Monoclinic AgHgBi2As2 from first principles

This crystal was derived from HgBiAs (P3m1) by replacing 50% of the Hg by Cd in an ordered pattern, then replacing Cd by Ag.

How was it computed?
The DFT code relaxed the cell in PBEsol, with the DFT code's soft PAW datasets, plane waves to 420 eV, Gaussian smearing of 0.1 eV. A copy was also relaxed with the hybrid HSE06 and the machine-learned potential PET-OMat-S.

Computing times, on virtual CPUs of a shared AMD EPYC server
Method | k-points | One run
PBEsol | 7×10×6 | 1.8 min on 1 CPU
r2SCAN | 7×10×6 | 90 s on 1 CPU
HSE06 | 6×8×5 | 75 s on 6 CPUs
PET-OMat-S | n/a | under 1 s on 1 CPU
One run is the wall time to compute the 6-atom cell from scratch, at fixed geometry with those k-points, plus any analysis of its bands, orbitals and charges, which differs between methods.

PBEsol: This metal's shear constants change too much with the k-mesh or smearing to give. HSE06 tends to make a metal's bands too wide and its moments too large, so a GGA is often nearer to measurement. The density of states is a broadened average over interpolated bands, and can be 20% or more from the value at the Fermi level itself.

Where are the atoms?
The crystal is monoclinic (Pm). Its primitive cell in POSCAR format:
AgHgBi2As2
1.0
0 -0.0132 5.1425
-4.0563 0 0
0 -7.0418 0.0166
As Ag Hg Bi
2 1 1 2
Direct
0.716 0.5 0.8444
0.6892 0 0.321
0.9898 0 0.0012
0.9905 0.5 0.4983
0.3837 0 0.6814
0.3581 0.5 0.1536

What does the calculation predict?
Formation energy (eV/atom): PBEsol gives 0.100, HSE06 gives 0.125, PET-OMat-S gives 0.120
Volume per atom (Å³): PBEsol gives 24.48, HSE06 gives 26.08, PET-OMat-S gives 27.00
Bulk modulus (GPa): PBEsol gives 56, PET-OMat-S gives 35
Density of states at E_F (states/eV per atom): PBEsol gives 0.36, HSE06 gives 0.35
Highest phonon at Γ (cm⁻¹): PBEsol gives 150, PET-OMat-S gives 147

It has no band gap in PBEsol. It has none in HSE06 either.

What is known of its stability?
At 0 K, PBEsol finds no imaginary vibration at the zone centre. In PBEsol it is unstable against its elements.